Relaxed structures: Ru2CoNiSi8

In Ru2CoNiSi8, every Co atom was replaced by Fe, Ir or Pt. Each began in the structure of Ru2CoNiSi8, and the atoms and the lattice relaxed within its symmetry.

Ru2CoNiSi8 (R3m), unstable to distortion according to a learned potential, relaxed in PBE:
{"group": "R3m", "cell": {"a": 3.829, "c": 39.96}, "sites": [["Co", "3a", 0, 0, 0.2535], ["Ni", "3a", 0, 0, 0.9968], ["Ru", "3a", 0, 0, 0.5036], ["Ru", "3a", 0, 0, 0.7458], ["Si", "3a", 0, 0, 0.0558], ["Si", "3a", 0, 0, 0.1961], ["Si", "3a", 0, 0, 0.3105], ["Si", "3a", 0, 0, 0.4415], ["Si", "3a", 0, 0, 0.5661], ["Si", "3a", 0, 0, 0.6843], ["Si", "3a", 0, 0, 0.8087], ["Si", "3a", 0, 0, 0.9374]]}

Ru2CoNiSi8 (R3m), unstable to distortion according to a learned potential, relaxed in r2SCAN:
{"group": "R3m", "cell": {"a": 3.794, "c": 39.697}, "sites": [["Co", "3a", 0, 0, 0.2536], ["Ni", "3a", 0, 0, 0.9967], ["Ru", "3a", 0, 0, 0.5036], ["Ru", "3a", 0, 0, 0.7457], ["Si", "3a", 0, 0, 0.0554], ["Si", "3a", 0, 0, 0.1965], ["Si", "3a", 0, 0, 0.3105], ["Si", "3a", 0, 0, 0.4417], ["Si", "3a", 0, 0, 0.5662], ["Si", "3a", 0, 0, 0.6842], ["Si", "3a", 0, 0, 0.8084], ["Si", "3a", 0, 0, 0.9375]]}

Ru2FeNiSi8 (R3m), unstable to distortion according to a learned potential, relaxed in r2SCAN:
{"group": "R3m", "cell": {"a": 3.796, "c": 39.801}, "sites": [["Fe", "3a", 0, 0, 0.746], ["Ni", "3a", 0, 0, 0.0025], ["Ru", "3a", 0, 0, 0.2545], ["Ru", "3a", 0, 0, 0.4977], ["Si", "3a", 0, 0, 0.0626], ["Si", "3a", 0, 0, 0.1917], ["Si", "3a", 0, 0, 0.3161], ["Si", "3a", 0, 0, 0.434], ["Si", "3a", 0, 0, 0.5589], ["Si", "3a", 0, 0, 0.6892], ["Si", "3a", 0, 0, 0.8025], ["Si", "3a", 0, 0, 0.9442]]}

Ru2IrNiSi8 (R3m), unstable to distortion according to a learned potential, relaxed in r2SCAN:
{"group": "R3m", "cell": {"a": 3.843, "c": 40.754}, "sites": [["Ir", "3a", 0, 0, 0.2539], ["Ni", "3a", 0, 0, 0.9996], ["Ru", "3a", 0, 0, 0.5007], ["Ru", "3a", 0, 0, 0.7458], ["Si", "3a", 0, 0, 0.0571], ["Si", "3a", 0, 0, 0.1922], ["Si", "3a", 0, 0, 0.314], ["Si", "3a", 0, 0, 0.4407], ["Si", "3a", 0, 0, 0.5601], ["Si", "3a", 0, 0, 0.6864], ["Si", "3a", 0, 0, 0.8067], ["Si", "3a", 0, 0, 0.9428]]}

Ru2PtNiSi8 (R3m), unstable to distortion according to a learned potential, relaxed in r2SCAN:
{"group": "R3m", "cell": {"a": 3.843, "c": 41.244}, "sites": [["Ni", "3a", 0, 0, 0.0005], ["Pt", "3a", 0, 0, 0.7468], ["Ru", "3a", 0, 0, 0.2537], ["Ru", "3a", 0, 0, 0.499], ["Si", "3a", 0, 0, 0.056], ["Si", "3a", 0, 0, 0.1937], ["Si", "3a", 0, 0, 0.3122], ["Si", "3a", 0, 0, 0.4411], ["Si", "3a", 0, 0, 0.5587], ["Si", "3a", 0, 0, 0.6853], ["Si", "3a", 0, 0, 0.8098], ["Si", "3a", 0, 0, 0.943]]}
